Relaxed structures: CuAuTe

In CuAuTe, every Cu atom was replaced by Li, Na or In. Each began in the structure of CuAuTe, and the atoms and the lattice relaxed within its symmetry.

CuAuTe (Cmcm), relaxed in PBEsol (Quantum ESPRESSO) (doubtful):
{"group": "Cmcm", "cell": {"a": 4.346, "b": 8.998, "c": 6.606}, "sites": [["Au", "4c", 0, 0.4853, 0.25], ["Cu", "4a", 0, 0, 0], ["Te", "4c", 0, 0.2079, 0.75]]}

CuAuTe (Cmcm), relaxed in PBE (VASP) (doubtful: it relaxed to a cell whose proportions differ from the given one's by over 8%):
{"group": "Cmcm", "cell": {"a": 4.479, "b": 8.85, "c": 7.233}, "sites": [["Au", "4c", 0, 0.4913, 0.25], ["Cu", "4a", 0, 0, 0], ["Te", "4c", 0, 0.1949, 0.75]]}

CuAuTe (Cmcm), relaxed in optB88-vdW (CP2K):
{"group": "Cmcm", "cell": {"a": 4.477, "b": 9.247, "c": 6.884}, "sites": [["Au", "4c", 0, 0.4882, 0.25], ["Cu", "4a", 0, 0, 0], ["Te", "4c", 0, 0.2025, 0.75]]}

LiAuTe (Cmcm), unstable to distortion according to a learned potential, relaxed in PBEsol (Quantum ESPRESSO) (doubtful):
{"group": "Cmcm", "cell": {"a": 4.697, "b": 7.871, "c": 7.397}, "sites": [["Au", "4c", 0, 0.3361, 0.75], ["Li", "4a", 0, 0, 0], ["Te", "4c", 0, 0.3226, 0.25]]}

NaAuTe (started in P63/mmc), relaxed in optB88-vdW (CP2K):
{"group": "Cmcm", "cell": {"a": 4.762, "b": 8.226, "c": 8.449}, "sites": [["Au", "4c", 0, 0.3328, 0.75], ["Na", "4a", 0, 0, 0], ["Te", "4c", 0, 0.3332, 0.25]]}

InAuTe (P63/mmc), unstable to distortion according to a learned potential, relaxed in PBE (VASP) (doubtful: it relaxed to a cell whose proportions differ from the given one's by over 8%):
{"group": "P6_3/mmc", "cell": {"a": 4.75, "c": 9.097}, "sites": [["Au", "2c", "1/3", "2/3", 0.25], ["In", "2a", 0, 0, 0], ["Te", "2d", "1/3", "2/3", 0.75]]}

InAuTe (started in P63/mmc), unstable to distortion according to a learned potential, relaxed in optB88-vdW (CP2K):
{"group": "Cmcm", "cell": {"a": 4.822, "b": 8.349, "c": 8.866}, "sites": [["Au", "4c", 0, 0.3332, 0.75], ["In", "4a", 0, 0, 0], ["Te", "4c", 0, 0.3334, 0.25]]}

NaAuTe (Cmcm), held on the lattice of CuAuTe, relaxed in PBEsol (Quantum ESPRESSO):
{"group": "Cmcm", "cell": {"a": 4.346, "b": 8.998, "c": 6.605}, "sites": [["Au", "4c", 0, 0.3472, 0.25], ["Na", "4a", 0, 0, 0], ["Te", "4c", 0, 0.343, 0.75]]}

NaAuTe (Cmcm), held on the lattice of CuAuTe, relaxed in PBE (VASP):
{"group": "Cmcm", "cell": {"a": 4.479, "b": 8.85, "c": 7.232}, "sites": [["Au", "4c", 0, 0.3453, 0.25], ["Na", "4a", 0, 0, 0], ["Te", "4c", 0, 0.3421, 0.75]]}

NaAuTe (Cmcm), held on the lattice of CuAuTe, relaxed in optB88-vdW (CP2K):
{"group": "Cmcm", "cell": {"a": 4.478, "b": 9.248, "c": 6.882}, "sites": [["Au", "4c", 0, 0.3509, 0.25], ["Na", "4a", 0, 0, 0], ["Te", "4c", 0, 0.3424, 0.75]]}
